Relaxed structures: SnGeSi6

In SnGeSi6, every Ge atom was replaced by C or Pb. Each began in the structure of SnGeSi6, and the atoms and the lattice relaxed within its symmetry.

SnGeSi6 (R3m), relaxed in revPBE (GPAW):
{"group": "R3m", "cell": {"a": 8.035, "c": 9.814}, "sites": [["Ge", "3a", 0, 0, 0.0112], ["Si", "9b", 0.0158, 0.5079, 0.9964], ["Si", "9b", 0.1687, 0.3373, 0.0843], ["Sn", "3a", 0, 0, 0.7467]]}

SnGeSi6 (R3m), relaxed in LDA (SIESTA):
{"group": "R3m", "cell": {"a": 7.893, "c": 9.643}, "sites": [["Ge", "3a", 0, 0, 0.0115], ["Si", "9b", 0.0159, 0.508, 0.9963], ["Si", "9b", 0.1683, 0.3367, 0.0842], ["Sn", "3a", 0, 0, 0.7468]]}

SnCSi6 (R3m), relaxed in revPBE (GPAW):
{"group": "R3m", "cell": {"a": 7.564, "c": 9.391}, "sites": [["C", "3a", 0, 0, 0.0139], ["Si", "9b", 0.0201, 0.5101, 0.9949], ["Si", "9b", 0.0355, 0.5177, 0.7439], ["Sn", "3a", 0, 0, 0.7697]]}

SnPbSi6 (R3m), relaxed in revPBE (GPAW):
{"group": "R3m", "cell": {"a": 8.265, "c": 10.022}, "sites": [["Pb", "3a", 0, 0, 0.0115], ["Si", "9b", 0.0156, 0.5078, 0.9971], ["Si", "9b", 0.1764, 0.3528, 0.0874], ["Sn", "3a", 0, 0, 0.7348]]}

SnPbSi6 (R3m), relaxed in r2SCAN (VASP):
{"group": "R3m", "cell": {"a": 8.158, "c": 9.893}, "sites": [["Pb", "3a", 0, 0, 0.0116], ["Si", "9b", 0.0153, 0.5076, 0.997], ["Si", "9b", 0.1762, 0.3524, 0.0874], ["Sn", "3a", 0, 0, 0.7351]]}

SnPbSi6 (R3m), relaxed in LDA (SIESTA):
{"group": "R3m", "cell": {"a": 8.116, "c": 9.83}, "sites": [["Pb", "3a", 0, 0, 0.012], ["Si", "9b", 0.0156, 0.5078, 0.9971], ["Si", "9b", 0.1766, 0.3532, 0.0876], ["Sn", "3a", 0, 0, 0.7341]]}

SnPbSi6 (R3m), held on the lattice of SnGeSi6, relaxed in PBE (VASP):
{"group": "R3m", "cell": {"a": 7.988, "c": 9.756}, "sites": [["Pb", "3a", 0, 0, 0.0037], ["Si", "9b", 0.0212, 0.5106, 0.9994], ["Si", "9b", 0.1748, 0.3495, 0.091], ["Sn", "3a", 0, 0, 0.7252]]}

SnPbSi6 (R3m), held on the lattice of SnGeSi6, relaxed in revPBE (GPAW):
{"group": "R3m", "cell": {"a": 8.035, "c": 9.813}, "sites": [["Pb", "3a", 0, 0, 0.0101], ["Si", "9b", 0.0173, 0.5086, 0.9971], ["Si", "9b", 0.1764, 0.3528, 0.0886], ["Sn", "3a", 0, 0, 0.7328]]}
